Computed properties of Pd3Ni2AgIn2 (R3m)

Pd3Ni2AgIn2 was derived from Pd3Au2AgIn2 (R3m; itself made from Pd2AuIn by substitution) by replacing Au by Ni.

Method
r2SCAN: meta-GGA DFT (our DFT code), gave the structure
HSE06: hybrid DFT (our DFT code), relaxed for itself
RPA@r2SCAN: random-phase approximation (VASP), at the r2SCAN geometry

Computing times, on virtual CPUs of a shared AMD EPYC server
Method | k-points | One run
r2SCAN (our DFT code) | 11×11×11 | 4.3 min on 1 CPU
r2SCAN (VASP) | 11×11×11 | not given
r2SCAN (our DFT code, second run) | 11×11×11 | 3.6 min on 2 CPUs
HISS (our DFT code) | 9×9×9 | 75 s on 16 CPUs
HSE06 (our DFT code) | 9×9×9 | 66 s on 16 CPUs
RPA@r2SCAN (VASP) | n/a | not given
PBEsol+DMFT (w2dynamics) | 10×10×10 | not given
One run is the wall time to compute the 8-atom cell from scratch, at fixed geometry with those k-points, plus any analysis of its bands, orbitals and charges, which differs between methods. The RPA's time for a cell covers about twenty starts of its program, on the primitive cell and several k-meshes, which count as one run. DMFT's k-points and times are for primitive cells, which can have fewer atoms, and one run covers its bands and all the iterations of its loop.

A machine-learned potential finds that this structure, once disturbed, distorts and gains at least 31 meV per atom. The properties listed below are for a state with no moment on Ni. The RPA's numerical error is about 5 meV per atom in a crystal with a clear gap and 15 in one without, or at times three times that, so it doesn't resolve smaller differences. Its formation energies count from magnetic elements whose own energies can be 0.1 to 0.2 eV per atom off. HSE06 tends to make a metal's bands too wide and its moments too large, so a GGA is often nearer to measurement. The density of states is a broadened average over interpolated bands, and can be 20% or more from the value at the Fermi level itself.

Properties
Property | Method and value
Formation energy (eV/atom) | r2SCAN gives −0.194, HSE06 gives −0.279, RPA@r2SCAN gives −0.239
Volume per atom (Å³) | r2SCAN gives 15.29, HSE06 gives 15.36
Density of states at E_F (states/eV per atom) | r2SCAN gives 0.55, HSE06 gives 0.40

It has no band gap in r2SCAN. It has none in HISS or HSE06 either. Dynamical mean-field theory (PBEsol+DMFT in w2dynamics; U = 8.5 eV and J = 0.93 eV on Ni d; U = 5.1 eV and J = 0.7 eV on Pd d) describes the paramagnet at 600 K. Such results depend on U and J. The paramagnet is a Fermi liquid. It has a mass enhancement of 2.3 and no large unscreened d moment.

Stability
At 0 K, the machine-learned potential SevenNet-0 finds it unstable, with imaginary vibration in a supercell of 32 atoms (down to 39i cm⁻¹).

Structure
The crystal is trigonal (R3m). Its primitive cell in fractional coordinates:
a, b, c = 4.421, 4.421, 7.664 Å; α, β, γ = 90°, 106.77°, 120°
Pd 0.2522 0.6261 0.8783
Pd 0.7482 0.8741 0.6222
Pd 0.7517 0.3759 0.1276
Ag 0.2478 0.1239 0.3717
In 0.9951 0.9976 0.9927
In 0.0052 0.5026 0.5078
Ni 0.5014 0.2507 0.752
Ni 0.4984 0.7492 0.2477